Relaxed structures: SnGeSi2O8

In SnGeSi2O8, every Ge atom was replaced by C or Hf. Each began in the structure of SnGeSi2O8, and the atoms and the lattice relaxed within its symmetry.

SnHfSi2O8 (C2), held on the lattice of SnGeSi2O8, relaxed in PBE (VASP):
{"group": "C2", "cell": {"a": 7.288, "b": 7.267, "c": 7.357, "beta": 90.03}, "sites": [["Hf", "2a", 0, 0.3256, 0], ["O", "4c", 0.0407, 0.817, 0.277], ["O", "4c", 0.0445, 0.1844, 0.2203], ["O", "4c", 0.2061, 0.4796, 0.9296], ["O", "4c", 0.2079, 0.5164, 0.5591], ["Si", "4c", 0.169, 0.0014, 0.2542], ["Sn", "2b", 0, 0.6768, 0.5]]}
